Relaxed structures: SrMgHfPt2

In SrMgHfPt2, one Pt atom in 10 was replaced by Co, Pd or Au. All runs used one cell of 25 atoms, in which the atoms and the lattice relaxed.

SrMgHfPt2 (I-4m2), relaxed in PBEsol:
{"group": "I-4m2", "cell": {"a": 4.339, "c": 11.678}, "sites": [["Hf", "2d", 0, 0.5, 0.75], ["Mg", "2c", 0, 0.5, 0.25], ["Pt", "4e", 0, 0, 0.3843], ["Sr", "2a", 0, 0, 0]]}

SrMgHfPt2 (I-4m2), relaxed in HSE06:
{"group": "I-4m2", "cell": {"a": 4.378, "c": 11.793}, "sites": [["Hf", "2d", 0, 0.5, 0.75], ["Mg", "2c", 0, 0.5, 0.25], ["Pt", "4e", 0, 0, 0.3831], ["Sr", "2a", 0, 0, 0]]}

Co substituting for Pt in SrMgHfPt2 (I-4m2), 1 in 10, relaxed in r2SCAN:
25
Lattice="6.5802 2.1695 5.824 -2.193 6.5074 5.824 -6.5802 -2.1695 5.824" pbc="T T T"
Mg -2.21 0.011 2.873
Hf 0 2.169 2.909
Pt -0.03 -0.008 4.463
Sr -2.191 2.139 5.84
Sr 2.192 2.199 5.84
Pt -4.386 4.338 7.051
Pt -4.391 -0.034 7.184
Pt -0.005 4.359 7.193
Pt 4.391 4.372 7.184
Mg -4.37 2.157 8.697
Mg 0 2.169 8.736
Hf -2.216 4.348 8.691
Hf -2.196 -0.104 8.798
Hf 2.196 4.443 8.798
Mg 0.016 6.506 8.82
Pt -6.55 2.177 10.287
Pt -2.203 2.169 10.272
Pt 2.203 2.169 10.272
Co 2.194 6.508 10.316
Sr 0.014 0.008 11.634
Sr -4.386 4.338 11.643
Sr -0.014 4.33 11.634
Pt -2.188 6.487 13.017
Hf 0.023 6.498 14.515
Mg -2.209 4.34 14.644

Co substituting for Pt in SrMgHfPt2 (I-4m2), 1 in 10, relaxed in PBEsol:
25
Lattice="6.5299 2.1525 5.7873 -2.1763 6.4564 5.7873 -6.5299 -2.1525 5.7873" pbc="T T T"
Mg -2.194 0.011 2.853
Hf 0 2.152 2.889
Pt -0.033 -0.008 4.45
Sr -2.177 2.127 5.802
Sr 2.177 2.178 5.802
Pt -4.353 4.304 6.994
Pt -4.355 -0.038 7.126
Pt -0.003 4.328 7.139
Pt 4.356 4.342 7.126
Mg -4.336 2.14 8.64
Hf -2.201 4.316 8.638
Hf -2.18 -0.097 8.739
Mg 0 2.152 8.681
Hf 2.18 4.402 8.739
Mg 0.014 6.454 8.77
Pt -6.496 2.16 10.237
Pt -2.187 2.154 10.22
Pt 2.187 2.151 10.22
Co 2.177 6.457 10.255
Sr 0.009 0.005 11.559
Sr -4.353 4.304 11.571
Sr -0.009 4.299 11.559
Pt -2.173 6.433 12.926
Hf 0.025 6.445 14.426
Mg -2.19 4.306 14.557

Co substituting for Pt in SrMgHfPt2 (I-4m2), 1 in 10, relaxed in HSE06:
25
Lattice="6.5902 2.1691 5.8486 -2.1965 6.5065 5.8486 -6.5902 -2.1691 5.8486" pbc="T T T"
Mg -2.215 0.015 2.889
Hf 0 2.169 2.923
Pt -0.029 -0.008 4.485
Sr -2.198 2.14 5.865
Sr 2.198 2.198 5.865
Pt -4.393 4.338 7.094
Pt -4.4 -0.035 7.215
Pt -0.008 4.358 7.225
Pt 4.4 4.372 7.215
Mg -4.376 2.153 8.737
Hf -2.218 4.347 8.731
Hf -2.2 -0.113 8.834
Mg 0 2.169 8.776
Hf 2.2 4.45 8.834
Mg 0.013 6.505 8.857
Pt -6.561 2.177 10.333
Pt -2.207 2.166 10.316
Pt 2.207 2.172 10.316
Co 2.197 6.507 10.322
Sr 0.011 0.007 11.682
Sr -4.393 4.338 11.693
Sr -0.011 4.331 11.682
Pt -2.188 6.486 13.074
Hf 0.021 6.497 14.58
Mg -2.209 4.34 14.706

Pd substituting for Pt in SrMgHfPt2 (I-4m2), 1 in 10, relaxed in r2SCAN:
25
Lattice="6.547 2.1917 5.8845 -2.1819 6.5737 5.8845 -6.547 -2.1917 5.8845" pbc="T T T"
Sr -0.002 0.002 0.007
Mg -2.175 -0.003 2.949
Hf 0 2.191 2.949
Sr -2.183 2.197 5.884
Sr 2.183 2.186 5.884
Pt -4.366 0.01 7.258
Pt -0.001 0.005 7.254
Pt -4.364 4.382 7.287
Pt 0.001 4.377 7.254
Pt 4.366 4.373 7.258
Hf -2.183 0.031 8.805
Mg -4.371 2.194 8.833
Mg 0 2.191 8.827
Hf -2.171 4.38 8.834
Hf 2.184 4.352 8.805
Mg 0.006 6.575 8.808
Pt -6.557 2.19 10.395
Pt -2.184 2.186 10.397
Pt 2.185 2.197 10.397
Pt -2.171 6.574 10.395
Pd 2.183 6.574 10.398
Sr -4.364 4.382 11.776
Sr 0.003 4.38 11.776
Mg -2.187 4.381 14.693
Hf -0.011 6.576 14.718

Pd substituting for Pt in SrMgHfPt2 (I-4m2), 1 in 10, relaxed in PBEsol:
25
Lattice="6.4959 2.175 5.845 -2.165 6.5238 5.845 -6.4959 -2.175 5.845" pbc="T T T"
Sr -0.003 0.001 0.007
Mg -2.159 -0.003 2.927
Hf 0 2.175 2.929
Sr -2.166 2.179 5.845
Sr 2.167 2.17 5.845
Pt -4.332 0.008 7.197
Pt 0 0.005 7.194
Pt -4.33 4.349 7.218
Pt 0.001 4.344 7.194
Pt 4.332 4.341 7.197
Hf -2.166 0.029 8.748
Hf 2.166 4.32 8.748
Mg -4.337 2.177 8.772
Mg 0 2.175 8.768
Hf -2.156 4.347 8.774
Mg 0.008 6.524 8.752
Pt -6.505 2.174 10.337
Pt -2.168 2.171 10.34
Pt 2.168 2.179 10.34
Pt -2.155 6.524 10.337
Pd 2.166 6.524 10.339
Sr -4.33 4.349 11.697
Sr 0.003 4.348 11.697
Mg -2.172 4.349 14.597
Hf -0.009 6.526 14.619

Pd substituting for Pt in SrMgHfPt2 (I-4m2), 1 in 10, relaxed in HSE06:
25
Lattice="6.5554 2.1962 5.9052 -2.184 6.5851 5.9052 -6.5554 -2.1962 5.9052" pbc="T T T"
Sr -0.003 0.001 0.009
Mg -2.177 -0.004 2.962
Hf 0 2.195 2.96
Sr -2.186 2.203 5.903
Sr 2.186 2.188 5.903
Pt -4.371 0.013 7.284
Pt 0 0.008 7.281
Pt -4.369 4.39 7.321
Pt 0.001 4.382 7.281
Pt 4.372 4.378 7.284
Hf -2.187 0.039 8.831
Hf 2.187 4.352 8.831
Mg 0.006 6.587 8.833
Mg -4.378 2.198 8.867
Mg 0 2.195 8.86
Hf -2.171 4.387 8.868
Pt -6.567 2.193 10.431
Pt -2.187 2.188 10.434
Pt 2.188 2.202 10.434
Pt -2.172 6.586 10.431
Pd 2.186 6.586 10.427
Sr -4.369 4.39 11.82
Sr 0.004 4.389 11.819
Mg -2.19 4.389 14.739
Hf -0.012 6.588 14.773

Au substituting for Pt in SrMgHfPt2 (I-4m2), 1 in 10, relaxed in r2SCAN:
25
Lattice="6.5368 2.2039 5.9028 -2.1772 6.6066 5.9028 -6.5368 -2.2039 5.9028" pbc="T T T"
Sr -0.002 0.012 0.017
Mg -2.166 -0.011 2.965
Hf 0.001 2.202 2.964
Sr -2.176 2.205 5.898
Sr 2.177 2.2 5.898
Pt -4.36 0.015 7.284
Pt -0.002 0.009 7.272
Pt -4.356 4.404 7.346
Pt 0.003 4.396 7.272
Pt 4.361 4.39 7.284
Hf -2.177 0.074 8.816
Mg 0.001 2.202 8.845
Hf 2.178 4.33 8.816
Mg -0.006 6.607 8.799
Mg -4.37 2.212 8.867
Hf -2.159 4.397 8.874
Pt -6.556 2.199 10.424
Pt -2.175 2.202 10.435
Pt 2.176 2.203 10.435
Pt -2.157 6.608 10.424
Au 2.18 6.608 10.456
Sr -4.356 4.404 11.809
Sr 0.003 4.393 11.822
Mg -2.17 4.404 14.702
Hf -0.017 6.614 14.776

Au substituting for Pt in SrMgHfPt2 (I-4m2), 1 in 10, relaxed in PBEsol:
25
Lattice="6.4852 2.1875 5.8638 -2.1601 6.5575 5.8638 -6.4852 -2.1875 5.8638" pbc="T T T"
Sr 0.002 0.013 0.019
Mg -2.148 -0.01 2.945
Hf 0 2.186 2.945
Sr -2.157 2.185 5.861
Sr 2.158 2.187 5.861
Pt -4.326 0.017 7.222
Pt -0.001 0.011 7.21
Pt 0.002 4.361 7.21
Pt 4.327 4.355 7.222
Pt -4.322 4.371 7.282
Mg -0.002 6.558 8.741
Hf -2.159 0.072 8.759
Mg -4.336 2.195 8.809
Mg 0 2.186 8.787
Hf 2.16 4.3 8.759
Hf -2.142 4.364 8.815
Pt -6.507 2.183 10.367
Pt -2.157 2.184 10.379
Pt 2.158 2.188 10.379
Pt -2.137 6.559 10.367
Au 2.163 6.559 10.4
Sr -4.322 4.371 11.73
Sr -0.001 4.359 11.747
Mg -2.157 4.371 14.605
Hf -0.017 6.565 14.679

Au substituting for Pt in SrMgHfPt2 (I-4m2), 1 in 10, relaxed in HSE06:
25
Lattice="6.5446 2.2093 5.9232 -2.1789 6.62 5.9232 -6.5446 -2.2093 5.9232" pbc="T T T"
Sr -0.001 0.013 0.019
Mg -2.166 -0.012 2.976
Hf 0.001 2.207 2.975
Sr -2.177 2.207 5.918
Sr 2.179 2.207 5.918
Pt -4.366 0.016 7.309
Pt -0.001 0.01 7.297
Pt 0.003 4.404 7.297
Pt 4.367 4.398 7.309
Pt -4.361 4.412 7.376
Hf -2.18 0.08 8.841
Hf 2.182 4.334 8.841
Mg -0.006 6.621 8.823
Mg -4.377 2.216 8.899
Mg 0.001 2.207 8.874
Hf -2.159 4.405 8.907
Pt -6.565 2.203 10.461
Pt -2.176 2.204 10.471
Pt 2.177 2.209 10.471
Pt -2.157 6.621 10.461
Au 2.184 6.622 10.502
Sr -4.361 4.412 11.85
Sr 0.003 4.4 11.865
Mg -2.171 4.413 14.747
Hf -0.018 6.628 14.83
